Relaxed structures: WGeSi

One point defect at a time was put into WGeSi: Ge vacancy; H interstitial; N interstitial. The perfect cell has 27 atoms. Its lattice was held, and the atoms relaxed.

A neutral N interstitial in WGeSi (I4mm), 27-atom cell, relaxed in PBEsol (VASP):
{"group": "Imm2", "cell": {"a": 9.765, "b": 9.765, "c": 8.009}, "sites": [["Ge", "2b", 0, 0.5, 0.3259], ["Ge", "4c", 0.179, 0, 0.8197], ["Ge", "4d", 0, 0.1626, 0.3313], ["Ge", "8e", 0.1659, 0.3315, 0.8289], ["N", "2a", 0, 0, 0.0566], ["Si", "2b", 0, 0.5, 0.0003], ["Si", "4c", 0.1702, 0, 0.4996], ["Si", "4d", 0, 0.1719, 0.9858], ["Si", "8e", 0.1646, 0.3306, 0.4986], ["W", "2b", 0, 0.5, 0.6545], ["W", "4c", 0.1862, 0, 0.1715], ["W", "4d", 0, 0.1638, 0.6632], ["W", "8e", 0.1624, 0.3276, 0.1572]]}
